Tetragonal Mg2FeIr5C2 from first principles

The starting structure is that of Mg2CrIr5B2 (P4/mbm), with Cr replaced by Fe, and B replaced by C.

Method
VASP relaxed the atoms and the lattice in PBE, with PBE PAW potentials (C, Mg, Fe_pv, Ir), a 520 eV cutoff, Gaussian smearing of 0.1 eV and 3×3×9 k-points along the computed cell's own vectors. The spins are collinear and spin–orbit coupling is left out, so no moment has an orbital part. An atom's moment is the part within a sphere round it, so the atoms' moments needn't add up to the cell's. In a test, such moments on V to Ni lay typically 0.2 to 0.4 μB from measured ordered moments. In a test, a search of spin orders like the one below ended with antiparallel spins for three in four known antiferromagnets, and with parallel ones for seven in eight ferromagnets.

Computing times, on virtual CPUs of a shared server
Method | k-points | Work | Runs | Total CPU time
PBE (VASP) | 3×3×9 | 1 cell of 20 atoms, relaxed | 4 | 54 min
A total includes any relaxation, mostly from another method's geometry, and further runs for band edges, spin states, other properties or references, whose cells and meshes can differ.

A machine-learned potential finds that the relaxed structure, once disturbed, distorts and gains about 30 meV per atom or more. The PBE formation energy is against the pure elements, each relaxed by the same method, and has no fitted corrections. In a test on known compounds, such values lay typically 0.05 eV per atom from measured enthalpies, and over 0.18 in one case of ten.

Results
Net spin moment of the 20-atom cell: PBE gives 6.86 μB
Formation energy: PBE gives 0.059 eV/atom
Volume: PBE gives 12.95 Å³ per atom

In PBE the state given has parallel spins, and no gap or one of under 0.1 eV. Its spins started with sizes of 3 μB on Fe. The crystal was first relaxed from a start with parallel spins, and one other pattern of signs was then tried at that geometry. The first state is the one given. The other had antiparallel spins that cancel, and lay 29 meV per atom of Fe above it. An order that wasn't tried may lie lower. The relaxation kept the symmetry of the atoms and their starting spins. Any distortions of under 0.02 Å were then averaged out.

As the formation energy is positive, the crystal is unstable against its elements in this method.

Structure
The crystal is tetragonal, P4/mbm (No. 127), with a = 9.507 Å, c = 2.866 Å. These and the sites are of the conventional cell, and the computed one has 20 atoms.

Element | Site | Position | Spin moment in PBE (μB)
C | 4g | 0.1265, 0.3735, 0 | 0.00
Mg | 4g | 0.3201, 0.1799, 0 | 0.00
Fe | 2a | 0, 0, 0 | 2.84
Ir | 2c | 0, 1/2, 1/2 | 0.05
Ir | 8j | 0.0687, 0.2201, 1/2 | 0.12